Crystal record: Rb4PF (P-6m2)

This crystal was built from Cs4PCl (P-6m2; itself made from Cs2S by substitution) by replacing Cs by Rb, then replacing Cl by F.

How was it computed?
PBEsol: plane-wave DFT (GPAW), gave the structure
PET-MAD-S 1.6: machine-learned potential, relaxed for itself
RPBE: plane-wave DFT (Quantum ESPRESSO), at the PBEsol geometry

Computing times, on virtual CPUs of a shared server
Method | k-points | One run
PBEsol (GPAW) | 7×7×5 | 2.4 min on 2 CPUs
RPBE (Quantum ESPRESSO) | 7×7×5 | not given
PET-MAD-S 1.6 | n/a | under 1 s on 1 CPU
One run is the wall time to compute the 6-atom cell from scratch, at fixed geometry with those k-points, plus any analysis of its bands, orbitals and charges, which differs between methods.

A machine-learned potential finds that this structure, once disturbed, distorts and gains at least 151 meV per atom. The formation energy's elemental references include orthorhombic P.

What does the calculation predict?
Band gap (eV): PBEsol gives 0.08, RPBE gives 0.33
Formation energy (eV/atom): PBEsol gives −0.808, PET-MAD-S 1.6 gives −0.962
Volume per atom (Å³): PBEsol gives 32.31, PET-MAD-S 1.6 gives 33.31
Harmonic-mean electron mass (m_e): RPBE gives 0.226
Harmonic-mean hole mass (m_e): RPBE gives 1.99

What is known of its stability?
At 0 K, PET-MAD-S 1.6 finds it unstable, with imaginary vibration at the zone centre (down to 93i cm⁻¹).

Where are the atoms?
The crystal is hexagonal, P-6m2 (No. 187), with a = 5.509 Å, c = 7.374 Å. Its sites are P 1d (1/3, 2/3, 1/2); F 1a (0, 0, 0); Rb 2i (2/3, 1/3, 0.265), 1c (1/3, 2/3, 0), 1b (0, 0, 1/2).